Relaxed structures: NbMoCN

Films of NbMoCN with (11-20) faces were cut to different thicknesses. Each has the bulk's composition, and bare surfaces. The in-plane lattice was held at the bulk's, and all atoms relaxed.

The (11-20) surface of NbMoCN (P63mc), 4.4 Å film, relaxed in PBE (Quantum ESPRESSO):
24
Lattice="11.5378 0 0 0 5.0705 0 0 0 15.9296" pbc="T T F"
C 7.236 0.913 6.608
N 10.1 1.012 6.629
Nb 5.755 2.496 6.56
Nb 11.524 2.575 6.56
N 4.331 4.059 6.629
C 1.467 4.157 6.608
Mo 8.633 2.35 6.666
Mo 2.864 2.72 6.666
Nb 11.534 0.033 7.965
Mo 2.847 0.061 7.965
N 4.39 1.636 7.965
C 1.432 1.727 7.965
C 7.201 3.343 7.965
N 10.159 3.434 7.965
Nb 5.765 5.038 7.965
Mo 8.616 5.01 7.965
C 7.236 0.913 9.321
N 10.1 1.012 9.301
Mo 8.633 2.35 9.263
Mo 2.864 2.72 9.263
N 4.331 4.059 9.301
C 1.467 4.157 9.321
Nb 5.755 2.496 9.37
Nb 11.524 2.575 9.37

The (11-20) surface of NbMoCN (P63mc), 5.9 Å film, relaxed in PBE (Quantum ESPRESSO):
32
Lattice="11.5378 0 0 0 5.0705 0 0 0 17.3943" pbc="T T F"
C 7.222 0.944 6.627
Nb 5.761 2.533 6.631
Nb 11.53 2.538 6.631
C 1.453 4.126 6.627
N 10.102 0.98 6.655
Mo 8.632 2.351 6.686
Mo 2.863 2.72 6.686
N 4.333 4.09 6.655
Mo 2.867 0.038 7.926
Nb 11.529 0.013 7.866
C 1.493 1.693 7.91
N 4.314 1.659 7.881
C 7.262 3.377 7.91
N 10.083 3.412 7.881
Mo 8.636 5.032 7.926
Nb 5.761 5.057 7.866
C 7.262 0.842 9.484
N 10.083 0.877 9.513
Nb 5.761 2.522 9.529
Mo 8.636 2.497 9.468
Nb 11.529 2.549 9.529
Mo 2.867 2.574 9.468
C 1.493 4.228 9.484
N 4.314 4.194 9.513
Mo 2.863 0.184 10.708
N 4.333 1.555 10.739
N 10.102 3.515 10.739
Mo 8.632 4.886 10.708
Nb 11.53 0.002 10.764
C 1.453 1.591 10.767
C 7.222 3.48 10.767
Nb 5.761 5.068 10.764

The (11-20) surface of NbMoCN (P63mc), 7.3 Å film, relaxed in PBE (Quantum ESPRESSO):
40
Lattice="11.5378 0 0 0 5.0705 0 0 0 18.8591" pbc="T T F"
C 7.247 0.964 6.625
Mo 8.632 2.399 6.626
Nb 5.76 2.531 6.584
Nb 11.529 2.539 6.584
Mo 2.863 2.671 6.626
C 1.478 4.107 6.625
N 10.089 0.996 6.658
N 4.32 4.074 6.658
Nb 11.534 0.004 7.852
C 1.495 1.695 7.927
N 4.298 1.677 7.939
C 7.264 3.375 7.927
N 10.067 3.393 7.939
Nb 5.765 5.066 7.852
Mo 2.869 0.017 7.96
Mo 8.638 5.054 7.96
C 7.298 0.831 9.43
N 10.023 0.832 9.43
Nb 5.758 2.528 9.43
Mo 8.643 2.515 9.43
Nb 11.527 2.543 9.43
Mo 2.874 2.556 9.43
C 1.529 4.24 9.43
N 4.254 4.239 9.43
Mo 2.869 0.017 10.899
C 1.495 1.695 10.932
N 4.298 1.677 10.92
C 7.264 3.375 10.932
N 10.067 3.393 10.92
Mo 8.638 5.054 10.899
Nb 11.534 0.004 11.007
Nb 5.765 5.066 11.007
C 7.247 0.964 12.234
N 10.089 0.996 12.201
Mo 8.632 2.399 12.233
Mo 2.863 2.671 12.233
C 1.478 4.107 12.234
N 4.32 4.074 12.201
Nb 5.76 2.531 12.275
Nb 11.529 2.539 12.275
